Ti6TaVC4 (Cm)

The starting structure is that of Ti2C (Fd-3m), with 1/8 of the Ti replaced by V and 1/8 of the Ti replaced by Ta in one ordered arrangement.

Method
The geometry is from PBE (420 eV cutoff) under symmetry constraints. Values from the machine-learned potential SevenNet-0 and r2SCAN follow a separate relaxation.

Computing times, on virtual CPUs of a shared Intel Xeon (Granite Rapids) server
Method | k-points | One run
PBE | 6×6×6 | 3.3 min on 1 CPU
r2SCAN | 6×6×6 | 94 s on 2 CPUs
SevenNet-0 | n/a | under 1 s on 1 CPU
One run is the wall time to compute the 12-atom cell from scratch, at fixed geometry with those k-points, plus any analysis of its bands, orbitals and charges, which differs between methods.

The density of states is a broadened average over interpolated bands, and can be 20% or more from the value at the Fermi level itself. The formation energy's elemental references include diamond-cubic C. The k-mesh alone can make changes of about 3% in the density of states, so its trend here is hardly resolved.

Structure
The crystal is monoclinic (Cm). Its primitive cell in extended XYZ format, in Å:
12
Lattice="5.268 -3.0223 0.0031 5.268 3.0223 0.0031 -3.5091 0 4.9398" pbc="T T T"
C 0.029 0 1.861
C 0.893 1.486 4.32
C 0.893 -1.486 4.32
C -1.746 0 4.335
Ti 6.134 -1.545 0.607
Ti 6.134 1.545 0.607
Ti 3.494 0 0.56
Ti 4.409 1.553 3.112
Ti 4.409 -1.553 3.112
Ti 8.877 0 0.603
V 1.593 0 3.136
Ta 7.043 0 3.103

Stability
At 0 K, SevenNet-0 finds no imaginary vibration at the zone centre.

Properties
Property | PBE | SevenNet-0 | r2SCAN
Formation energy (eV/atom) | −0.647 | −0.670 | −0.724
Volume per atom (Å³) | 13.11 | 13.14 | 13.01
Bulk modulus (GPa) | n/a | 134 | n/a
Density of states within 0.4 eV of E_F (states/eV per atom) | 0.66 | n/a | 0.60

It has no band gap in PBE, and the states at the Fermi level are mainly Ti d. The tight-binding model GFN1-xTB has no result, as it failed a test of convergence.